Relaxed structures: Zr2Au4Cd3

In Zr2Au4Cd3, every Zr atom was replaced by Sc, Ti, Nb or Hf. Each began in the structure of Zr2Au4Cd3, and the atoms and the lattice relaxed within its symmetry.

Zr2Au4Cd3 (P-3m1), relaxed in r2SCAN (our DFT code):
{"group": "P-3m1", "cell": {"a": 4.73, "c": 8.999}, "sites": [["Au", "2c", 0, 0, 0.3375], ["Au", "2d", "1/3", "2/3", 0.8963], ["Cd", "1a", 0, 0, 0], ["Cd", "2d", "1/3", "2/3", 0.5702], ["Zr", "2d", "1/3", "2/3", 0.2146]]}

Zr2Au4Cd3 (P-3m1), relaxed in PBEsol (our DFT code):
{"group": "P-3m1", "cell": {"a": 4.695, "c": 8.882}, "sites": [["Au", "2c", 0, 0, 0.3384], ["Au", "2d", "1/3", "2/3", 0.1046], ["Cd", "1a", 0, 0, 0], ["Cd", "2d", "1/3", "2/3", 0.4301], ["Zr", "2d", "1/3", "2/3", 0.7847]]}

Zr2Au4Cd3 (P-3m1), relaxed in SOGGA (VASP):
{"group": "P-3m1", "cell": {"a": 4.682, "c": 8.836}, "sites": [["Au", "2c", 0, 0, 0.3387], ["Au", "2d", "1/3", "2/3", 0.8948], ["Cd", "1a", 0, 0, 0], ["Cd", "2d", "1/3", "2/3", 0.5693], ["Zr", "2d", "1/3", "2/3", 0.2151]]}

Zr2Au4Cd3 (P-3m1), relaxed in HSE06 (our DFT code):
{"group": "P-3m1", "cell": {"a": 4.741, "c": 8.975}, "sites": [["Au", "2c", 0, 0, 0.338], ["Au", "2d", "1/3", "2/3", 0.8965], ["Cd", "1a", 0, 0, 0], ["Cd", "2d", "1/3", "2/3", 0.5716], ["Zr", "2d", "1/3", "2/3", 0.2147]]}

Zr2Au4Cd3 (P-3m1), relaxed in HSEsol (our DFT code):
{"group": "P-3m1", "cell": {"a": 4.692, "c": 8.869}, "sites": [["Au", "2c", 0, 0, 0.3395], ["Au", "2d", "1/3", "2/3", 0.8971], ["Cd", "1a", 0, 0, 0], ["Cd", "2d", "1/3", "2/3", 0.572], ["Zr", "2d", "1/3", "2/3", 0.216]]}

Sc2Au4Cd3 (P-3m1), relaxed in PBEsol (our DFT code):
{"group": "P-3m1", "cell": {"a": 4.686, "c": 8.822}, "sites": [["Au", "2c", 0, 0, 0.3365], ["Au", "2d", "1/3", "2/3", 0.8942], ["Cd", "1a", 0, 0, 0], ["Cd", "2d", "1/3", "2/3", 0.5702], ["Sc", "2d", "1/3", "2/3", 0.2157]]}

Sc2Au4Cd3 (P-3m1), relaxed in SOGGA (VASP):
{"group": "P-3m1", "cell": {"a": 4.673, "c": 8.774}, "sites": [["Au", "2c", 0, 0, 0.3368], ["Au", "2d", "1/3", "2/3", 0.1064], ["Cd", "1a", 0, 0, 0], ["Cd", "2d", "1/3", "2/3", 0.4308], ["Sc", "2d", "1/3", "2/3", 0.7843]]}

Sc2Au4Cd3 (P-3m1), relaxed in HSE06 (our DFT code):
{"group": "P-3m1", "cell": {"a": 4.74, "c": 8.948}, "sites": [["Au", "2c", 0, 0, 0.3368], ["Au", "2d", "1/3", "2/3", 0.895], ["Cd", "1a", 0, 0, 0], ["Cd", "2d", "1/3", "2/3", 0.5719], ["Sc", "2d", "1/3", "2/3", 0.2147]]}

Sc2Au4Cd3 (P-3m1), relaxed in HSEsol (our DFT code):
{"group": "P-3m1", "cell": {"a": 4.687, "c": 8.825}, "sites": [["Au", "2c", 0, 0, 0.3375], ["Au", "2d", "1/3", "2/3", 0.1053], ["Cd", "1a", 0, 0, 0], ["Cd", "2d", "1/3", "2/3", 0.4287], ["Sc", "2d", "1/3", "2/3", 0.7844]]}

Ti2Au4Cd3 (P-3m1), unstable to distortion according to a learned potential, relaxed in PBEsol (our DFT code):
{"group": "P-3m1", "cell": {"a": 4.602, "c": 8.647}, "sites": [["Au", "2c", 0, 0, 0.3289], ["Au", "2d", "1/3", "2/3", 0.8865], ["Cd", "1a", 0, 0, 0], ["Cd", "2d", "1/3", "2/3", 0.5605], ["Ti", "2d", "1/3", "2/3", 0.2076]]}

Ti2Au4Cd3 (P-3m1), unstable to distortion according to a learned potential, relaxed in SOGGA (VASP):
{"group": "P-3m1", "cell": {"a": 4.589, "c": 8.603}, "sites": [["Au", "2c", 0, 0, 0.3294], ["Au", "2d", "1/3", "2/3", 0.1141], ["Cd", "1a", 0, 0, 0], ["Cd", "2d", "1/3", "2/3", 0.4402], ["Ti", "2d", "1/3", "2/3", 0.7926]]}

Ti2Au4Cd3 (P-3m1), unstable to distortion according to a learned potential, relaxed in HSE06 (our DFT code):
{"group": "P-3m1", "cell": {"a": 4.637, "c": 8.762}, "sites": [["Au", "2c", 0, 0, 0.3271], ["Au", "2d", "1/3", "2/3", 0.8905], ["Cd", "1a", 0, 0, 0], ["Cd", "2d", "1/3", "2/3", 0.5642], ["Ti", "2d", "1/3", "2/3", 0.2099]]}

Ti2Au4Cd3 (P-3m1), unstable to distortion according to a learned potential, relaxed in HSEsol (our DFT code):
{"group": "P-3m1", "cell": {"a": 4.59, "c": 8.638}, "sites": [["Au", "2c", 0, 0, 0.3286], ["Au", "2d", "1/3", "2/3", 0.8896], ["Cd", "1a", 0, 0, 0], ["Cd", "2d", "1/3", "2/3", 0.563], ["Ti", "2d", "1/3", "2/3", 0.21]]}

Nb2Au4Cd3 (P-3m1), relaxed in PBEsol (our DFT code):
{"group": "P-3m1", "cell": {"a": 4.628, "c": 8.745}, "sites": [["Au", "2c", 0, 0, 0.3284], ["Au", "2d", "1/3", "2/3", 0.1181], ["Cd", "1a", 0, 0, 0], ["Cd", "2d", "1/3", "2/3", 0.4435], ["Nb", "2d", "1/3", "2/3", 0.7951]]}

Nb2Au4Cd3 (P-3m1), relaxed in SOGGA (VASP):
{"group": "P-3m1", "cell": {"a": 4.612, "c": 8.698}, "sites": [["Au", "2c", 0, 0, 0.3289], ["Au", "2d", "1/3", "2/3", 0.1184], ["Cd", "1a", 0, 0, 0], ["Cd", "2d", "1/3", "2/3", 0.4437], ["Nb", "2d", "1/3", "2/3", 0.7953]]}

Nb2Au4Cd3 (P-3m1), relaxed in HSE06 (our DFT code):
{"group": "P-3m1", "cell": {"a": 4.673, "c": 8.799}, "sites": [["Au", "2c", 0, 0, 0.3258], ["Au", "2d", "1/3", "2/3", 0.8792], ["Cd", "1a", 0, 0, 0], ["Cd", "2d", "1/3", "2/3", 0.5522], ["Nb", "2d", "1/3", "2/3", 0.2032]]}

Nb2Au4Cd3 (P-3m1), relaxed in HSEsol (our DFT code):
{"group": "P-3m1", "cell": {"a": 4.627, "c": 8.699}, "sites": [["Au", "2c", 0, 0, 0.328], ["Au", "2d", "1/3", "2/3", 0.8786], ["Cd", "1a", 0, 0, 0], ["Cd", "2d", "1/3", "2/3", 0.5523], ["Nb", "2d", "1/3", "2/3", 0.203]]}

Hf2Au4Cd3 (P-3m1), relaxed in PBEsol (our DFT code):
{"group": "P-3m1", "cell": {"a": 4.678, "c": 8.852}, "sites": [["Au", "2c", 0, 0, 0.3343], ["Au", "2d", "1/3", "2/3", 0.106], ["Cd", "1a", 0, 0, 0], ["Cd", "2d", "1/3", "2/3", 0.4325], ["Hf", "2d", "1/3", "2/3", 0.7858]]}

Hf2Au4Cd3 (P-3m1), relaxed in SOGGA (VASP):
{"group": "P-3m1", "cell": {"a": 4.66, "c": 8.798}, "sites": [["Au", "2c", 0, 0, 0.3343], ["Au", "2d", "1/3", "2/3", 0.893], ["Cd", "1a", 0, 0, 0], ["Cd", "2d", "1/3", "2/3", 0.5666], ["Hf", "2d", "1/3", "2/3", 0.2135]]}

Hf2Au4Cd3 (P-3m1), relaxed in HSE06 (our DFT code):
{"group": "P-3m1", "cell": {"a": 4.725, "c": 8.954}, "sites": [["Au", "2c", 0, 0, 0.3341], ["Au", "2d", "1/3", "2/3", 0.1048], ["Cd", "1a", 0, 0, 0], ["Cd", "2d", "1/3", "2/3", 0.4308], ["Hf", "2d", "1/3", "2/3", 0.7866]]}

Hf2Au4Cd3 (P-3m1), relaxed in HSEsol (our DFT code):
{"group": "P-3m1", "cell": {"a": 4.677, "c": 8.844}, "sites": [["Au", "2c", 0, 0, 0.3359], ["Au", "2d", "1/3", "2/3", 0.8955], ["Cd", "1a", 0, 0, 0], ["Cd", "2d", "1/3", "2/3", 0.5695], ["Hf", "2d", "1/3", "2/3", 0.2147]]}

Nb2Au4Cd3 (P-3m1), held on the lattice of Zr2Au4Cd3, relaxed in r2SCAN (our DFT code):
{"group": "P-3m1", "cell": {"a": 4.73, "c": 8.999}, "sites": [["Au", "2c", 0, 0, 0.3182], ["Au", "2d", "1/3", "2/3", 0.116], ["Cd", "1a", 0, 0, 0], ["Cd", "2d", "1/3", "2/3", 0.4427], ["Nb", "2d", "1/3", "2/3", 0.7945]]}

Nb2Au4Cd3 (P-3m1), held on the lattice of Zr2Au4Cd3, relaxed in PBEsol (our DFT code):
{"group": "P-3m1", "cell": {"a": 4.695, "c": 8.882}, "sites": [["Au", "2c", 0, 0, 0.3239], ["Au", "2d", "1/3", "2/3", 0.8826], ["Cd", "1a", 0, 0, 0], ["Cd", "2d", "1/3", "2/3", 0.5579], ["Nb", "2d", "1/3", "2/3", 0.2036]]}

Nb2Au4Cd3 (P-3m1), held on the lattice of Zr2Au4Cd3, relaxed in SOGGA (VASP):
{"group": "P-3m1", "cell": {"a": 4.682, "c": 8.835}, "sites": [["Au", "2c", 0, 0, 0.3249], ["Au", "2d", "1/3", "2/3", 0.1178], ["Cd", "1a", 0, 0, 0], ["Cd", "2d", "1/3", "2/3", 0.4424], ["Nb", "2d", "1/3", "2/3", 0.7966]]}

Nb2Au4Cd3 (P-3m1), held on the lattice of Zr2Au4Cd3, relaxed in HSE06 (our DFT code):
{"group": "P-3m1", "cell": {"a": 4.741, "c": 8.975}, "sites": [["Au", "2c", 0, 0, 0.3194], ["Au", "2d", "1/3", "2/3", 0.1194], ["Cd", "1a", 0, 0, 0], ["Cd", "2d", "1/3", "2/3", 0.446], ["Nb", "2d", "1/3", "2/3", 0.7974]]}

Nb2Au4Cd3 (P-3m1), held on the lattice of Zr2Au4Cd3, relaxed in HSEsol (our DFT code):
{"group": "P-3m1", "cell": {"a": 4.691, "c": 8.873}, "sites": [["Au", "2c", 0, 0, 0.3223], ["Au", "2d", "1/3", "2/3", 0.8799], ["Cd", "1a", 0, 0, 0], ["Cd", "2d", "1/3", "2/3", 0.5538], ["Nb", "2d", "1/3", "2/3", 0.2025]]}
